Relaxed structures from a DFT study of interstitial Cl in TiO2 (P42/mnm)

They can include metastable forms and reference structures, such as a clean host or a free molecule. Learned potentials proposed many of the starting structures, and made any amorphous part.

A periodic cell (ClO52Ti26, charge -1), relaxed in r2SCAN:
79
Lattice="9.1927 0 -2.9531 0 4.5963 -8.8593 4.5963 9.1927 0" pbc="T T T"
O 8.327 5.459 -10.378
O 8.309 10.005 -10.393
Ti 6.88 6.912 -10.346
Ti 11.4 11.418 -10.265
O 10.101 12.856 -10.313
O 10.264 8.531 -10.074
Ti 9.289 4.57 -8.875
Cl 2.013 5.17 -8.881
O 6.047 5.964 -8.862
O 3.308 7.767 -8.868
O 7.811 7.792 -8.874
Ti 4.587 9.176 -8.853
O 6.042 10.507 -8.859
O 12.385 12.356 -8.873
Ti 4.643 4.641 -8.832
Ti 9.107 9.26 -8.822
O 10.54 10.665 -8.771
O 7.913 12.175 -8.847
O 8.313 5.503 -7.478
O 5.525 3.706 -7.385
Ti 6.912 6.918 -7.366
Ti 2.23 7.014 -7.404
O 5.534 8.274 -7.372
O 10.107 8.302 -7.386
O 3.706 10.068 -7.372
O 12.915 10.077 -7.379
Ti 6.875 11.432 -7.383
Ti 11.591 11.489 -7.376
O 5.401 12.695 -7.361
O 3.902 5.612 -7.286
O 8.28 10.048 -7.277
O 1.442 5.972 -5.987
O 10.546 6.069 -6.006
O 3.192 3.207 -5.921
O 7.819 3.207 -5.89
Ti 4.613 4.584 -5.93
Ti 9.104 4.664 -5.95
O 6.099 5.949 -5.881
O 7.847 7.746 -5.899
O 3.229 7.809 -5.91
Ti 4.634 9.197 -5.888
Ti 9.276 9.166 -5.892
O 6.03 10.539 -5.867
O 10.63 10.571 -5.897
O 10.278 3.95 -4.708
O 0.898 3.667 -4.462
Ti 11.375 6.772 -4.478
Ti 2.346 2.3 -4.423
Ti 6.858 2.293 -4.419
O 5.503 3.653 -4.418
O 3.728 5.501 -4.429
O 8.338 5.463 -4.4
Ti 6.967 6.823 -4.429
Ti 2.358 6.964 -4.447
O 10.115 8.24 -4.423
O 5.525 8.252 -4.427
O 8.327 10.079 -4.423
O 12.936 10.051 -4.424
O 6.092 1.338 -2.976
O 10.085 2.584 -2.969
O 3.219 3.207 -2.993
O 7.733 3.234 -2.956
Ti 9.354 4.357 -2.96
Ti 4.608 4.612 -2.971
O 6.041 5.93 -2.976
O 12.296 7.7 -2.959
O 3.185 7.77 -2.96
Ti 13.512 9.018 -2.965
O 1.435 1.373 -2.908
O 10.59 5.923 -2.945
O 7.805 7.79 -2.914
Ti 4.681 9.097 -2.926
Ti 9.178 9.186 -2.927
O 3.913 1.02 -1.571
Ti 2.23 2.422 -1.491
O 5.505 3.665 -1.486
O 3.701 5.474 -1.487
Ti 6.969 6.781 -1.481
O 5.401 8.088 -1.528

A periodic cell (ClO52Ti26, charge +1), relaxed in r2SCAN:
79
Lattice="9.1927 0 -2.9531 0 4.5963 -8.8593 4.5963 9.1927 0" pbc="T T T"
Ti 6.949 6.854 -10.366
O 8.281 10.086 -10.375
O 8.223 5.418 -10.344
O 10.182 8.424 -10.322
Ti 11.413 11.49 -10.265
O 10.076 12.933 -10.348
Ti 4.631 4.669 -8.867
Ti 9.259 4.692 -8.873
O 5.983 6.034 -8.871
O 10.601 6.141 -8.868
O 7.81 7.802 -8.9
O 3.243 7.851 -8.875
Ti 9.228 9.139 -8.902
Ti 4.69 9.257 -8.873
O 6.032 10.619 -8.898
O 7.881 12.37 -8.918
O 10.556 10.619 -8.833
O 12.262 12.444 -8.827
O 1.371 4.203 -7.567
O 8.305 5.527 -7.451
O 5.473 3.749 -7.379
O 3.677 5.565 -7.405
Ti 6.922 6.905 -7.397
O 5.495 8.325 -7.403
O 10.097 8.34 -7.388
O 3.699 10.138 -7.38
O 8.297 10.115 -7.405
O 12.92 10.156 -7.385
Ti 7.043 11.467 -7.425
Ti 11.472 11.566 -7.392
Ti 11.492 6.899 -7.327
Ti 2.507 7.091 -7.269
O 5.007 12.341 -7.246
O 10.543 6.044 -5.962
O 3.202 3.22 -5.943
O 7.809 3.197 -5.899
Ti 4.564 4.595 -5.893
Ti 9.165 4.559 -5.92
O 5.997 6.038 -5.938
O 7.791 7.82 -5.938
Ti 9.233 9.217 -5.91
Ti 4.652 9.288 -5.93
O 6.094 10.526 -5.917
O 10.562 10.626 -5.909
O 3.257 7.885 -5.826
Ti 2.254 2.253 -4.455
O 0.893 3.712 -4.5
O 5.525 3.748 -4.463
O 10.19 3.871 -4.53
O 3.711 5.546 -4.453
O 8.271 5.505 -4.457
Ti 6.863 6.954 -4.494
O 10.064 8.302 -4.451
Ti 6.88 2.254 -4.43
Ti 11.439 6.78 -4.438
O 5.506 8.328 -4.42
O 12.785 9.996 -4.443
O 8.304 10.112 -4.438
O 3.258 3.277 -3.109
O 5.97 1.434 -2.964
O 1.432 1.474 -2.951
O 7.813 3.188 -2.972
Ti 9.17 4.635 -3.007
Ti 4.715 4.672 -2.979
O 6.015 6.038 -2.978
O 7.804 7.826 -2.975
O 12.223 7.755 -3
Ti 4.54 9.221 -2.981
Ti 9.198 9.179 -2.996
O 10.533 6.016 -2.948
O 3.197 7.804 -2.943
Ti 2.568 2.487 -1.636
O 3.696 0.967 -1.483
O 5.496 3.725 -1.503
O 3.685 5.505 -1.501
Ti 6.983 6.926 -1.51
O 5.479 8.279 -1.474
Cl 1.058 1.691 -0.091
Ti 4.459 8.905 -0.044

A periodic cell (ClO52Ti26, atomic moments summing to 0.9 μB), relaxed in r2SCAN:
79
Lattice="9.1927 0 -2.9531 0 4.5963 -8.8593 4.5963 9.1927 0" pbc="T T T"
O 8.306 5.457 -10.364
Ti 6.902 6.931 -10.351
O 8.316 10.049 -10.371
Ti 11.412 11.375 -10.266
O 10.111 12.839 -10.331
O 10.254 8.511 -10.142
Ti 9.274 4.573 -8.87
Cl 1.928 5.149 -8.878
O 6.083 5.979 -8.862
O 3.308 7.763 -8.868
O 7.823 7.799 -8.877
Ti 4.592 9.181 -8.865
O 6.054 10.518 -8.859
O 7.82 12.359 -8.853
O 12.377 12.359 -8.874
Ti 4.786 4.616 -8.843
Ti 9.123 9.245 -8.82
O 10.559 10.64 -8.773
O 8.315 5.502 -7.454
O 5.541 3.691 -7.365
Ti 2.294 6.996 -7.366
O 5.539 8.28 -7.378
O 10.098 8.302 -7.386
O 3.711 10.063 -7.374
O 12.925 10.076 -7.383
Ti 6.846 11.452 -7.373
Ti 11.615 11.482 -7.383
O 5.371 12.692 -7.35
O 3.894 5.588 -7.335
Ti 6.923 6.936 -7.348
O 8.296 10.099 -7.319
O 1.439 5.968 -5.992
O 10.551 6.043 -6.002
O 3.181 3.22 -5.916
O 7.826 3.194 -5.882
Ti 4.589 4.599 -5.936
Ti 9.105 4.648 -5.94
O 6.091 5.963 -5.889
O 3.232 7.809 -5.902
O 7.845 7.771 -5.9
Ti 4.644 9.187 -5.886
Ti 9.271 9.192 -5.892
O 6.034 10.543 -5.87
O 10.631 10.576 -5.897
O 10.261 3.914 -4.641
Ti 11.36 6.771 -4.47
Ti 2.333 2.306 -4.43
Ti 6.841 2.288 -4.426
O 0.894 3.665 -4.45
O 5.506 3.668 -4.422
O 3.726 5.507 -4.434
O 8.341 5.466 -4.395
Ti 6.974 6.832 -4.435
Ti 2.35 6.957 -4.425
O 5.526 8.253 -4.429
O 10.107 8.251 -4.433
O 12.91 10.044 -4.432
O 8.325 10.092 -4.421
O 6.08 1.355 -2.966
O 10.142 2.406 -2.96
O 3.224 3.211 -2.992
O 7.774 3.232 -2.957
Ti 9.352 4.35 -2.963
Ti 4.615 4.619 -2.974
O 6.043 5.941 -2.978
O 10.575 5.927 -2.95
O 12.277 7.678 -2.961
O 3.174 7.771 -2.966
Ti 13.447 9.02 -2.965
O 1.442 1.371 -2.902
O 7.796 7.8 -2.922
Ti 4.677 9.091 -2.927
Ti 9.164 9.199 -2.927
O 3.904 0.992 -1.527
Ti 2.294 2.403 -1.517
O 5.515 3.676 -1.491
O 3.7 5.475 -1.488
Ti 6.945 6.789 -1.497
O 5.372 8.083 -1.53

A periodic cell (ClO52Ti26, charge +1), relaxed in r2SCAN:
79
Lattice="9.1927 0 -2.9531 0 4.5963 -8.8593 4.5963 9.1927 0" pbc="T T T"
O 8.304 5.482 -10.336
O 10.088 8.34 -10.321
O 8.34 10.15 -10.264
Ti 11.531 11.506 -10.304
Ti 7.101 6.886 -10.247
O 10.056 12.899 -10.24
O 10.44 6.101 -8.905
Ti 4.573 9.224 -8.947
Ti 9.17 4.633 -8.818
Ti 4.604 4.729 -8.801
O 1.403 5.937 -8.816
O 6.055 5.993 -8.803
O 3.146 7.795 -8.844
O 7.806 7.842 -8.81
Ti 9.202 9.251 -8.833
O 6.023 10.553 -8.822
O 10.61 10.595 -8.816
O 12.359 12.427 -8.832
O 7.761 12.489 -8.821
Ti 4.653 13.679 -8.845
Ti 2.331 6.95 -7.353
Ti 11.26 6.963 -7.376
O 3.675 10.102 -7.356
O 12.908 10.116 -7.379
Ti 11.418 11.538 -7.381
Ti 6.962 11.565 -7.356
O 0.875 3.673 -7.33
O 5.455 3.715 -7.347
O 3.707 5.533 -7.328
O 8.31 5.54 -7.341
Ti 6.84 6.976 -7.317
O 5.454 8.266 -7.347
O 9.999 8.33 -7.319
O 8.311 10.153 -7.349
O 3.173 3.155 -5.878
O 7.816 3.219 -5.907
Ti 9.158 4.676 -5.878
O 6.044 5.967 -5.909
O 3.136 7.819 -5.853
O 12.283 7.845 -5.903
Ti 4.542 9.198 -5.933
O 5.989 10.546 -5.9
O 10.678 10.529 -5.917
Ti 4.605 4.604 -5.804
O 10.561 6.017 -5.843
O 7.766 7.881 -5.835
Ti 9.185 9.361 -5.816
O 3.201 5.368 -4.697
O 5.489 3.37 -4.508
Ti 2.096 2.264 -4.44
Ti 7.134 2.286 -4.445
O 0.851 3.703 -4.426
O 10.033 3.695 -4.375
O 8.305 5.538 -4.421
Ti 6.925 6.947 -4.41
Ti 11.506 6.904 -4.412
O 5.465 8.259 -4.399
O 10.046 8.334 -4.411
O 12.935 10.064 -4.394
O 8.401 10.312 -4.279
Cl 4.564 5.638 -3.607
Ti 4.519 9.149 -3.011
O 1.356 1.335 -2.918
O 6.053 1.398 -2.907
Ti 4.689 2.766 -2.947
O 7.812 3.223 -2.919
O 2.957 3.257 -2.925
Ti 9.227 4.688 -2.899
O 10.513 6.086 -2.896
O 7.77 7.878 -2.919
O 12.328 7.873 -2.886
Ti 9.228 9.016 -2.882
O 6.267 5.909 -2.844
O 3.825 1.124 -1.551
O 5.465 3.544 -1.465
O 5.436 8.207 -1.471
Ti 2.114 2.283 -1.412
Ti 6.867 6.878 -1.398
O 3.591 5.613 -1.197

A periodic cell (ClO52Ti26, charge -1), relaxed in r2SCAN:
79
Lattice="9.1927 0 -2.9531 0 4.5963 -8.8593 4.5963 9.1927 0" pbc="T T T"
O 10.179 8.335 -10.351
O 8.457 10.042 -10.377
Ti 11.549 11.556 -10.402
O 8.283 5.586 -10.327
Ti 6.833 7.063 -10.33
O 9.958 12.806 -10.191
O 12.399 12.475 -8.955
Ti 4.534 4.67 -8.911
Ti 9.299 4.698 -8.853
O 5.989 6.076 -8.905
O 10.621 6.073 -8.869
O 1.449 6.154 -8.866
O 7.834 7.848 -8.888
O 3.249 7.89 -8.926
Ti 4.487 9.591 -8.905
O 6.132 10.565 -8.904
O 10.621 10.646 -8.883
O 3.829 11.62 -8.889
Ti 9.33 9.185 -8.809
O 7.85 12.392 -8.833
Ti 2.375 6.997 -7.475
O 5.508 8.378 -7.491
O 8.34 10.138 -7.452
O 12.89 10.208 -7.522
Ti 11.448 11.642 -7.468
O 0.884 3.771 -7.414
O 5.54 3.8 -7.395
O 3.693 5.547 -7.394
O 8.298 5.561 -7.411
Ti 6.89 6.972 -7.422
O 10.15 8.335 -7.388
Ti 6.925 11.631 -7.386
O 3.613 9.997 -7.254
O 7.852 3.23 -5.951
O 7.739 7.895 -5.957
Ti 4.72 9.126 -5.995
O 3.23 3.254 -5.945
Ti 4.63 4.732 -5.932
Ti 9.23 4.732 -5.937
O 5.989 6.098 -5.936
O 10.627 6.059 -5.93
O 3.291 7.786 -5.88
Ti 9.132 9.351 -5.905
O 6.055 10.61 -5.946
O 10.626 10.658 -5.949
O 9.975 8.243 -4.633
Ti 6.928 2.428 -4.495
O 0.94 3.772 -4.485
O 5.547 3.775 -4.519
O 10.155 3.751 -4.517
O 8.332 5.523 -4.472
O 8.278 0.953 -4.414
Ti 2.32 2.308 -4.443
O 3.736 5.545 -4.443
Ti 2.344 6.93 -4.45
Ti 6.954 7.02 -4.413
Ti 11.541 7.012 -4.402
O 5.507 8.377 -4.376
O 8.331 10.121 -4.41
Ti 4.408 9.441 -3.127
O 1.346 1.545 -3.016
O 5.94 1.579 -2.979
O 3.281 3.184 -3.025
O 7.834 3.261 -2.987
Ti 4.614 4.546 -2.989
Ti 9.329 4.54 -3.04
O 6.089 6.01 -2.97
O 10.615 6.013 -3.003
O 7.931 7.755 -2.991
Ti 9.512 9.132 -2.979
O 3.221 7.901 -2.935
O 11.487 8.487 -2.948
Ti 13.342 9.081 -2.849
O 3.608 5.443 -1.691
O 3.734 0.918 -1.542
Ti 2.355 2.29 -1.474
O 5.524 3.834 -1.471
Ti 7.149 6.646 -1.531
Cl 5.773 8.499 -1.466

A periodic cell (ClO128Ti64, charge -1), relaxed in r2SCAN:
193
Lattice="-9.1927 -9.1927 0 9.1927 -9.1927 0 0 -9.1927 11.8124" pbc="T T T"
Ti -4.588 -13.752 0.007
O -3.198 -12.372 0
O 3.81 -11.43 0.004
O -1.377 -10.6 -0.001
O 2.254 -9.975 0.047
Ti 0.273 -9.303 0.01
O -7.784 -7.802 0.001
O 1.344 -7.702 0.021
O 5.944 -7.7 0.028
O -1.364 -6.007 0.003
O 3.225 -6.007 0.016
O 1.412 -3.224 0.007
O -1.285 -1.512 0.013
Ti 4.121 -9.419 0.136
Ti 0.103 -4.668 0.08
Ti -2.329 -16.118 1.434
Ti 2.341 -16.047 1.448
Ti 2.301 -11.484 1.441
O -3.691 -5.478 1.441
O -0.917 -17.513 1.459
O -3.684 -14.668 1.487
O 0.905 -14.695 1.471
O -5.498 -12.897 1.485
O -0.901 -12.893 1.477
Ti -6.892 -11.491 1.497
Ti -2.269 -11.464 1.469
Ti 6.932 -11.432 1.485
O -8.269 -10.091 1.482
O -3.699 -10.096 1.468
O 5.479 -10.097 1.469
O -5.498 -8.3 1.46
O -0.876 -8.294 1.455
O 3.66 -8.303 1.535
Ti -2.288 -6.891 1.465
Ti 2.302 -6.872 1.511
O 0.937 -5.496 1.535
O -0.863 -3.737 1.479
O 3.58 -13.055 1.632
O 0.703 -10.243 1.664
O 1.385 -16.985 2.935
Ti 4.686 -13.876 2.923
Ti 0.021 -13.821 2.924
O 6.015 -12.415 2.939
O 3.195 -10.603 2.899
O 7.799 -10.608 2.948
Ti -4.609 -9.169 2.914
Ti -0.094 -9.136 2.937
O -3.198 -7.803 2.948
Ti 0.009 -18.345 2.955
O -3.199 -16.993 2.955
O 3.231 -15.262 2.974
O -1.385 -15.186 2.96
Ti -4.567 -13.811 2.965
O -7.793 -12.394 2.966
O -3.199 -12.402 2.952
O 1.397 -12.407 2.956
O -5.984 -10.601 2.957
O -1.481 -10.567 2.998
Ti 4.682 -9.192 2.998
O 1.384 -7.8 2.96
O -1.396 -6.004 2.966
O 3.207 -6.012 2.974
Ti -0.038 -4.572 2.999
O 0.905 -19.296 4.418
O -0.905 -17.499 4.414
O 3.693 -17.515 4.423
Ti -2.255 -16.062 4.427
Ti 2.283 -16.101 4.413
O -3.69 -14.694 4.433
O 0.901 -14.691 4.422
O -5.498 -12.899 4.431
O -0.906 -12.886 4.418
O 3.703 -12.892 4.43
Ti -6.88 -11.491 4.448
Ti -2.318 -11.535 4.423
Ti 2.304 -11.503 4.38
Ti 6.875 -11.536 4.442
O -3.705 -10.116 4.408
O 5.499 -10.116 4.429
O 3.694 -8.317 4.429
Ti 2.288 -6.923 4.443
O 0.901 -5.507 4.447
O 5.496 -14.721 4.464
O 8.296 -12.897 4.454
O 0.892 -10.104 4.453
O -0.929 -8.304 4.483
Ti -2.31 -6.915 4.458
Ti -4.559 -9.261 5.832
O -1.406 -19.805 5.896
Ti 0.011 -18.456 5.92
O -3.197 -17.004 5.896
O 1.378 -16.995 5.892
O -6.004 -15.209 5.911
O -1.388 -15.194 5.902
O 3.181 -15.194 5.894
Ti -4.633 -13.785 5.924
Ti 4.54 -13.787 5.883
Ti -0.028 -13.73 5.866
O -7.788 -12.406 5.923
O -3.211 -12.395 5.93
O 1.396 -12.396 5.892
O 5.984 -12.4 5.895
O -5.979 -10.616 5.914
O -1.416 -10.612 5.929
O 3.202 -10.603 5.9
Ti 0.016 -9.252 5.89
Ti 4.583 -9.197 5.927
O -3.203 -7.816 5.913
O 1.386 -7.815 5.912
O -1.395 -6.003 5.913
Ti 0.017 -4.634 5.934
O -0.916 -17.496 7.34
O 3.64 -17.471 7.264
O -3.689 -14.728 7.344
O 0.916 -14.699 7.338
O -0.897 -22.09 7.386
Ti -2.3 -20.71 7.392
Ti 2.258 -20.717 7.423
O -3.708 -19.3 7.376
O 0.906 -19.3 7.36
O -5.503 -17.511 7.381
Ti -6.913 -16.12 7.391
Ti -2.307 -16.119 7.365
Ti 2.235 -16.087 7.35
Ti 6.906 -16.085 7.411
O -8.286 -14.702 7.394
O 5.505 -14.674 7.37
O -5.483 -12.905 7.39
O -0.888 -12.924 7.383
O 3.686 -12.902 7.387
Ti -2.331 -11.456 7.393
Ti 2.302 -11.49 7.365
O -3.729 -10.07 7.434
O 0.909 -10.101 7.389
O -0.929 -8.323 7.415
Ti 4.393 -18.217 8.724
O -1.463 -19.762 8.827
O 5.894 -16.905 8.835
O -5.968 -15.269 8.833
O 3.232 -15.237 8.843
Ti 0.063 -13.869 8.791
Ti 4.645 -13.796 8.837
O 1.407 -12.412 8.85
Ti -0.006 -22.993 8.877
O -3.2 -21.59 8.864
O 1.407 -21.59 8.872
O 3.192 -19.753 8.905
Ti -4.586 -18.397 8.858
Ti -0.085 -18.307 8.897
O -7.811 -17 8.866
O -3.192 -17 8.864
O 1.409 -17 8.851
O -1.37 -15.212 8.852
O 7.802 -15.199 8.863
Ti -4.566 -13.905 8.863
O -3.148 -12.457 8.878
O -1.321 -10.701 8.859
O 3.207 -10.607 8.858
Ti -0.018 -9.195 8.861
O 3.589 -22.227 10.172
O 0.742 -19.408 10.172
O 0.9 -23.891 10.329
O -0.907 -22.084 10.329
O -3.694 -19.292 10.334
O -5.495 -17.501 10.333
O 8.258 -17.527 10.344
Ti 2.329 -16.035 10.329
O 0.964 -14.714 10.322
O 5.51 -14.665 10.341
O -0.762 -13.019 10.34
O 3.69 -12.905 10.332
Ti -2.076 -11.815 10.311
Ti 2.307 -11.509 10.325
O 0.921 -10.098 10.34
Ti -2.262 -20.647 10.352
Ti 2.323 -20.648 10.405
Cl 5.767 -19.142 10.391
O -0.865 -17.49 10.372
O 3.658 -17.541 10.386
Ti -6.887 -16.097 10.356
Ti -2.311 -16.058 10.357
Ti 6.833 -16.112 10.377
O -3.685 -14.678 10.358
O -1.386 -24.389 11.802
O 3.193 -24.357 11.8
Ti -0.021 -22.989 11.802
Ti 4.472 -22.688 11.81
O 1.374 -21.62 11.8
O -5.985 -19.798 11.811
Ti -4.593 -18.406 11.796
O -3.192 -16.992 11.811
O -3.079 -12.49 11.803
Ti 0.016 -9.232 11.808

A periodic cell (ClO128Ti64, charge +1), relaxed in r2SCAN:
193
Lattice="-9.1927 -9.1927 0 9.1927 -9.1927 0 0 -9.1927 11.8124" pbc="T T T"
Ti 4.618 -13.748 0
Ti -4.565 -9.202 0.001
O 5.993 -7.808 0
Ti 0.005 -4.594 0
O -7.818 -9.656 1.329
O -0.947 -17.604 1.484
Ti -2.239 -16.161 1.463
O -3.665 -14.712 1.474
O 0.997 -14.567 1.512
O -5.459 -12.915 1.464
O -0.906 -12.896 1.459
O 3.676 -12.903 1.49
Ti -6.772 -11.611 1.468
Ti -2.281 -11.489 1.468
Ti 2.297 -11.483 1.48
Ti 6.84 -11.496 1.541
O -3.693 -10.078 1.476
O 0.899 -10.08 1.471
O 5.458 -10.116 1.474
O -5.513 -8.266 1.468
O -0.906 -8.288 1.47
O 3.692 -8.291 1.471
Ti -2.3 -6.885 1.475
Ti 2.295 -6.905 1.463
O -3.718 -5.502 1.488
O 0.884 -5.508 1.462
O -0.908 -3.68 1.485
Ti 2.506 -15.922 1.63
O -8.799 -10.679 1.634
O -1.36 -15.215 2.93
Ti 0.01 -13.786 2.941
O -3.193 -12.396 2.937
O -5.981 -10.623 2.943
O -1.397 -10.591 2.943
Ti -0.007 -9.184 2.941
O 1.397 -7.792 2.939
O -1.406 -5.996 2.948
O 3.202 -5.988 2.938
Ti 0.053 -18.338 2.964
O -3.192 -17.001 2.954
O 1.399 -16.874 2.966
Ti -4.539 -13.835 2.962
Ti 4.643 -13.743 2.973
O -7.706 -12.504 2.979
O 1.385 -12.353 2.969
O 5.982 -12.409 2.974
O 3.191 -10.583 2.953
O 7.656 -10.559 3.002
Ti -4.599 -9.201 2.974
Ti 4.59 -9.177 2.954
O -3.213 -7.788 2.955
Ti 0.004 -4.599 2.952
O 3.255 -15.151 3.079
O 0.909 -19.3 4.392
O -0.87 -17.497 4.401
O 3.678 -17.495 4.428
Ti -2.278 -16.096 4.421
O -3.67 -14.702 4.417
O 0.907 -14.665 4.444
O 5.509 -14.674 4.449
O -5.456 -12.897 4.419
O -0.908 -12.882 4.432
O 3.703 -12.871 4.447
O 8.295 -12.876 4.415
Ti -6.887 -11.532 4.421
Ti -2.313 -11.519 4.407
Ti 2.299 -11.482 4.428
O -3.697 -10.088 4.42
O 0.896 -10.082 4.43
O 5.456 -10.107 4.442
O -0.905 -8.293 4.426
O 3.691 -8.284 4.422
Ti -2.308 -6.897 4.428
Ti 2.303 -6.858 4.389
O 0.879 -5.519 4.432
Ti 2.241 -16.109 4.52
Ti 6.904 -11.455 4.469
O -1.4 -19.78 5.911
Ti -0.004 -18.417 5.919
Ti 4.578 -18.39 5.91
O -3.185 -16.994 5.889
O 1.387 -16.995 5.93
O -5.997 -15.191 5.879
O -1.384 -15.198 5.893
O 3.196 -15.183 5.935
O 7.793 -15.189 5.908
Ti -4.611 -13.788 5.907
Ti -0.008 -13.779 5.902
Ti 4.589 -13.782 5.906
Ti 9.174 -13.786 5.902
O -7.792 -12.4 5.893
O -3.189 -12.385 5.893
O 1.396 -12.382 5.912
O 5.982 -12.389 5.933
O -5.99 -10.594 5.891
O -1.397 -10.581 5.888
O 3.187 -10.58 5.918
Ti -0.011 -9.206 5.882
Ti 4.582 -9.184 5.892
O -3.196 -7.796 5.907
O 1.388 -7.806 5.871
Ti -6.957 -16.143 7.303
Ti -2.265 -11.45 7.341
O -0.906 -22.077 7.368
Ti -2.3 -20.725 7.405
Ti 2.299 -20.684 7.372
O -3.693 -19.281 7.378
O 0.901 -19.28 7.367
O -5.507 -17.489 7.378
O -0.897 -17.496 7.367
O 3.686 -17.488 7.375
Ti -2.296 -16.089 7.37
Ti 2.312 -16.075 7.427
Ti 6.885 -16.079 7.376
O -8.299 -14.694 7.362
O -3.672 -14.68 7.359
O 0.897 -14.688 7.385
O 5.509 -14.691 7.388
O -5.485 -12.878 7.354
O -0.904 -12.887 7.383
O 3.698 -12.891 7.399
Ti 2.284 -11.486 7.378
O -3.695 -10.09 7.376
O 0.896 -10.092 7.387
O -0.891 -8.297 7.392
O -5.95 -15.146 8.706
O 1.384 -21.548 8.828
O 3.196 -19.782 8.845
Ti -4.566 -18.404 8.823
O -3.2 -16.981 8.844
O 5.987 -16.988 8.847
Ti -4.545 -13.751 8.832
Ti 0.012 -13.788 8.85
Ti 4.601 -13.79 8.843
O -3.214 -12.391 8.813
Ti 0.004 -9.162 8.842
Ti 0.016 -23.004 8.863
O -3.198 -21.584 8.867
O -1.393 -19.788 8.858
Ti -0.007 -18.384 8.864
Ti 4.599 -18.388 8.857
O -7.768 -16.954 8.868
O 1.394 -16.985 8.866
O -1.399 -15.19 8.854
O 3.205 -15.193 8.867
O 7.829 -15.222 8.877
O 1.407 -12.402 8.857
O -1.401 -10.62 8.855
O 3.205 -10.59 8.865
Ti -6.636 -15.949 10.175
O 1.007 -23.742 10.275
O -0.909 -22.09 10.338
O 3.677 -22.098 10.31
Ti -2.282 -20.683 10.341
Ti 2.291 -20.688 10.314
O -3.679 -19.266 10.325
O 0.899 -19.275 10.33
O 5.465 -19.308 10.317
O 8.205 -17.626 10.331
O -5.489 -17.452 10.331
O -0.906 -17.482 10.33
O 3.692 -17.486 10.332
Ti -2.295 -16.081 10.327
Ti 6.925 -16.15 10.333
O -3.721 -14.697 10.31
O 0.894 -14.691 10.338
O 5.524 -14.711 10.326
O -0.914 -12.889 10.337
O 3.718 -12.928 10.332
Ti -2.345 -11.553 10.281
Ti 2.37 -11.534 10.325
Ti 2.297 -16.092 10.35
O 0.885 -10.149 10.351
Cl 1.064 -25.928 11.748
O -1.353 -24.42 11.805
Ti 0.033 -22.962 11.795
O -3.195 -21.582 11.806
O 1.385 -21.545 11.807
O -5.907 -19.848 11.776
O -1.395 -19.781 11.809
O 3.195 -19.787 11.803
O 7.618 -19.836 11.781
Ti 0.001 -18.386 11.809
Ti 4.584 -18.402 11.801
O -3.199 -16.984 11.808
O 1.396 -16.987 11.807
O -5.963 -15.188 11.808
O -1.417 -15.174 11.807
O 3.208 -15.193 11.811
Ti 4.682 -13.864 11.789
O -3.233 -12.427 11.81
O 1.43 -12.413 11.803
Ti -0.122 -9.517 11.787
